Relaxed structures: WMoSe4

One point defect at a time was put into WMoSe4: Se-on-Mo antisite; W-on-Se antisite (next to 3 Mo). The perfect cell has 24 atoms. Its lattice was held, and the atoms relaxed.

A neutral Se-on-Mo antisite in WMoSe4 (P-6m2), 24-atom cell, spin-polarized, relaxed in rev-vdW-DF2 (VASP):
{"group": "Amm2", "cell": {"a": 13.058, "b": 6.605, "c": 11.44}, "sites": [["Mo", "2a", 0, 0, 0.6597], ["Mo", "4d", 0, 0.2395, 0.9117], ["Se", "2a", 0, 0, 0.2295], ["Se", "4c", 0.1271, 0, 0.9979], ["Se", "4c", 0.1274, 0, 0.4946], ["Se", "4c", 0.3709, 0, 0.1641], ["Se", "4c", 0.3712, 0, 0.6638], ["Se", "8f", 0.1364, 0.2287, 0.7485], ["Se", "8f", 0.3706, 0.2497, 0.9142], ["W", "2b", 0.5, 0, 0.4969], ["W", "2b", 0.5, 0, 0.9973], ["W", "4e", 0.5, 0.2499, 0.2477]]}

A neutral W-on-Se antisite (next to 3 Mo) in WMoSe4 (P-6m2), 24-atom cell, relaxed in rev-vdW-DF2 (VASP):
{"group": "P3m1", "cell": {"a": 6.605, "c": 13.058}, "sites": [["Mo", "1c", "2/3", "1/3", 0.4966], ["Mo", "3d", 0.1586, 0.3172, 0.4947], ["Se", "1a", 0, 0, 0.6307], ["Se", "1c", "2/3", "1/3", 0.1342], ["Se", "1c", "2/3", "1/3", 0.8748], ["Se", "3d", 0.165, 0.33, 0.1337], ["Se", "3d", 0.1674, 0.3349, 0.8747], ["Se", "3d", 0.5006, 0.0013, 0.6253], ["Se", "3d", 0.502, 0.0041, 0.3669], ["W", "1a", 0, 0, 0.0027], ["W", "1a", 0, 0, 0.3607], ["W", "3d", 0.5005, 0.0011, 0.0049]]}
